Relaxed structures: BaZnOS

A uniaxial stress strained BaZnOS along [100]. Positive strain is tensile. The atoms and the rest of the lattice relaxed, so that the only stress is the imposed one.

BaZnOS (Cmcm), relaxed in PBEsol+U (our DFT code):
{"group": "Cmcm", "cell": {"a": 3.917, "b": 12.777, "c": 6.057}, "sites": [["Ba", "4c", 0, 0.106, 0.25], ["O", "4b", 0, 0.5, 0], ["S", "4c", 0, 0.1957, 0.75], ["Zn", "4c", 0, 0.4001, 0.25]]}

BaZnOS (Cmcm), relaxed in r2SCAN+D3(BJ)-ATM (our DFT code):
{"group": "Cmcm", "cell": {"a": 3.941, "b": 12.836, "c": 6.099}, "sites": [["Ba", "4c", 0, 0.1072, 0.25], ["O", "4b", 0, 0.5, 0], ["S", "4c", 0, 0.1928, 0.75], ["Zn", "4c", 0, 0.4022, 0.25]]}

BaZnOS (Cmcm), relaxed in LDA (SIESTA):
{"group": "Cmcm", "cell": {"a": 3.9, "b": 12.659, "c": 5.981}, "sites": [["Ba", "4c", 0, 0.1053, 0.25], ["O", "4b", 0, 0.5, 0], ["S", "4c", 0, 0.197, 0.75], ["Zn", "4c", 0, 0.4, 0.25]]}

BaZnOS (Cmcm), -1% uniaxial strain along [100], relaxed in r2SCAN (our DFT code):
{"group": "Cmcm", "cell": {"a": 3.914, "b": 12.974, "c": 6.127}, "sites": [["Ba", "4c", 0, 0.1078, 0.25], ["O", "4b", 0, 0.5, 0], ["S", "4c", 0, 0.1921, 0.75], ["Zn", "4c", 0, 0.4033, 0.25]]}

BaZnOS (Cmcm), -1% uniaxial strain along [100], relaxed in PBEsol (Quantum ESPRESSO):
{"group": "Cmcm", "cell": {"a": 3.879, "b": 12.852, "c": 6.066}, "sites": [["Ba", "4c", 0, 0.1071, 0.25], ["O", "4b", 0, 0.5, 0], ["S", "4c", 0, 0.195, 0.75], ["Zn", "4c", 0, 0.4008, 0.25]]}

BaZnOS (Cmcm), -1% uniaxial strain along [100], relaxed in PBEsol+U (our DFT code):
{"group": "Cmcm", "cell": {"a": 3.878, "b": 12.847, "c": 6.061}, "sites": [["Ba", "4c", 0, 0.1064, 0.25], ["O", "4b", 0, 0.5, 0], ["S", "4c", 0, 0.1959, 0.75], ["Zn", "4c", 0, 0.4005, 0.25]]}

BaZnOS (Cmcm), -1% uniaxial strain along [100], relaxed in r2SCAN+D3(BJ)-ATM (our DFT code):
{"group": "Cmcm", "cell": {"a": 3.901, "b": 12.908, "c": 6.101}, "sites": [["Ba", "4c", 0, 0.1075, 0.25], ["O", "4b", 0, 0.5, 0], ["S", "4c", 0, 0.193, 0.75], ["Zn", "4c", 0, 0.4026, 0.25]]}

BaZnOS (Cmcm), -1% uniaxial strain along [100], relaxed in LDA (SIESTA):
{"group": "Cmcm", "cell": {"a": 3.861, "b": 12.733, "c": 5.985}, "sites": [["Ba", "4c", 0, 0.1057, 0.25], ["O", "4b", 0, 0.5, 0], ["S", "4c", 0, 0.1972, 0.75], ["Zn", "4c", 0, 0.4005, 0.25]]}

BaZnOS (Cmcm), -2% uniaxial strain along [100], relaxed in r2SCAN (our DFT code):
{"group": "Cmcm", "cell": {"a": 3.875, "b": 13.047, "c": 6.129}, "sites": [["Ba", "4c", 0, 0.1081, 0.25], ["O", "4b", 0, 0.5, 0], ["S", "4c", 0, 0.1923, 0.75], ["Zn", "4c", 0, 0.4036, 0.25]]}

BaZnOS (Cmcm), -2% uniaxial strain along [100], relaxed in PBEsol (Quantum ESPRESSO):
{"group": "Cmcm", "cell": {"a": 3.84, "b": 12.926, "c": 6.068}, "sites": [["Ba", "4c", 0, 0.1074, 0.25], ["O", "4b", 0, 0.5, 0], ["S", "4c", 0, 0.1952, 0.75], ["Zn", "4c", 0, 0.4012, 0.25]]}

BaZnOS (Cmcm), -2% uniaxial strain along [100], relaxed in PBEsol+U (our DFT code):
{"group": "Cmcm", "cell": {"a": 3.839, "b": 12.921, "c": 6.064}, "sites": [["Ba", "4c", 0, 0.1067, 0.25], ["O", "4b", 0, 0.5, 0], ["S", "4c", 0, 0.1961, 0.75], ["Zn", "4c", 0, 0.4009, 0.25]]}

BaZnOS (Cmcm), -2% uniaxial strain along [100], relaxed in r2SCAN+D3(BJ)-ATM (our DFT code):
{"group": "Cmcm", "cell": {"a": 3.862, "b": 12.982, "c": 6.104}, "sites": [["Ba", "4c", 0, 0.1079, 0.25], ["O", "4b", 0, 0.5, 0], ["S", "4c", 0, 0.1932, 0.75], ["Zn", "4c", 0, 0.403, 0.25]]}

BaZnOS (Cmcm), -2% uniaxial strain along [100], relaxed in LDA (SIESTA):
{"group": "Cmcm", "cell": {"a": 3.822, "b": 12.807, "c": 5.989}, "sites": [["Ba", "4c", 0, 0.1061, 0.25], ["O", "4b", 0, 0.5, 0], ["S", "4c", 0, 0.1973, 0.75], ["Zn", "4c", 0, 0.4009, 0.25]]}

BaZnOS (Cmcm), -3% uniaxial strain along [100], relaxed in r2SCAN (our DFT code):
{"group": "Cmcm", "cell": {"a": 3.835, "b": 13.122, "c": 6.131}, "sites": [["Ba", "4c", 0, 0.1084, 0.25], ["O", "4b", 0, 0.5, 0], ["S", "4c", 0, 0.1926, 0.75], ["Zn", "4c", 0, 0.404, 0.25]]}

BaZnOS (Cmcm), -3% uniaxial strain along [100], relaxed in PBEsol (Quantum ESPRESSO):
{"group": "Cmcm", "cell": {"a": 3.801, "b": 13.004, "c": 6.071}, "sites": [["Ba", "4c", 0, 0.1078, 0.25], ["O", "4b", 0, 0.5, 0], ["S", "4c", 0, 0.1954, 0.75], ["Zn", "4c", 0, 0.4017, 0.25]]}

BaZnOS (Cmcm), -3% uniaxial strain along [100], relaxed in PBEsol+U (our DFT code):
{"group": "Cmcm", "cell": {"a": 3.8, "b": 12.996, "c": 6.066}, "sites": [["Ba", "4c", 0, 0.1071, 0.25], ["O", "4b", 0, 0.5, 0], ["S", "4c", 0, 0.1963, 0.75], ["Zn", "4c", 0, 0.4014, 0.25]]}

BaZnOS (Cmcm), -3% uniaxial strain along [100], relaxed in r2SCAN+D3(BJ)-ATM (our DFT code):
{"group": "Cmcm", "cell": {"a": 3.822, "b": 13.059, "c": 6.106}, "sites": [["Ba", "4c", 0, 0.1083, 0.25], ["O", "4b", 0, 0.5, 0], ["S", "4c", 0, 0.1934, 0.75], ["Zn", "4c", 0, 0.4034, 0.25]]}

BaZnOS (Cmcm), -3% uniaxial strain along [100], relaxed in LDA (SIESTA):
{"group": "Cmcm", "cell": {"a": 3.783, "b": 12.885, "c": 5.992}, "sites": [["Ba", "4c", 0, 0.1065, 0.25], ["O", "4b", 0, 0.5, 0], ["S", "4c", 0, 0.1974, 0.75], ["Zn", "4c", 0, 0.4015, 0.25]]}

BaZnOS (Cmcm), -3% uniaxial strain along [100], other dimensions held, relaxed in r2SCAN (our DFT code):
{"group": "Cmcm", "cell": {"a": 3.835, "b": 12.904, "c": 6.124}, "sites": [["Ba", "4c", 0, 0.108, 0.25], ["O", "4b", 0, 0.5, 0], ["S", "4c", 0, 0.194, 0.75], ["Zn", "4c", 0, 0.4028, 0.25]]}

BaZnOS (Cmcm), -3% uniaxial strain along [100], other dimensions held, relaxed in PBEsol (Quantum ESPRESSO):
{"group": "Cmcm", "cell": {"a": 3.801, "b": 12.778, "c": 6.063}, "sites": [["Ba", "4c", 0, 0.1074, 0.25], ["O", "4b", 0, 0.5, 0], ["S", "4c", 0, 0.1968, 0.75], ["Zn", "4c", 0, 0.4004, 0.25]]}

BaZnOS (Cmcm), -3% uniaxial strain along [100], other dimensions held, relaxed in PBEsol+U (our DFT code):
{"group": "Cmcm", "cell": {"a": 3.8, "b": 12.774, "c": 6.057}, "sites": [["Ba", "4c", 0, 0.1067, 0.25], ["O", "4b", 0, 0.5, 0], ["S", "4c", 0, 0.1978, 0.75], ["Zn", "4c", 0, 0.4001, 0.25]]}

BaZnOS (Cmcm), -3% uniaxial strain along [100], other dimensions held, relaxed in r2SCAN+D3(BJ)-ATM (our DFT code):
{"group": "Cmcm", "cell": {"a": 3.822, "b": 12.836, "c": 6.099}, "sites": [["Ba", "4c", 0, 0.1078, 0.25], ["O", "4b", 0, 0.5, 0], ["S", "4c", 0, 0.1948, 0.75], ["Zn", "4c", 0, 0.4022, 0.25]]}

BaZnOS (Cmcm), -3% uniaxial strain along [100], other dimensions held, relaxed in LDA (SIESTA):
{"group": "Cmcm", "cell": {"a": 3.783, "b": 12.66, "c": 5.981}, "sites": [["Ba", "4c", 0, 0.1061, 0.25], ["O", "4b", 0, 0.5, 0], ["S", "4c", 0, 0.1989, 0.75], ["Zn", "4c", 0, 0.4002, 0.25]]}
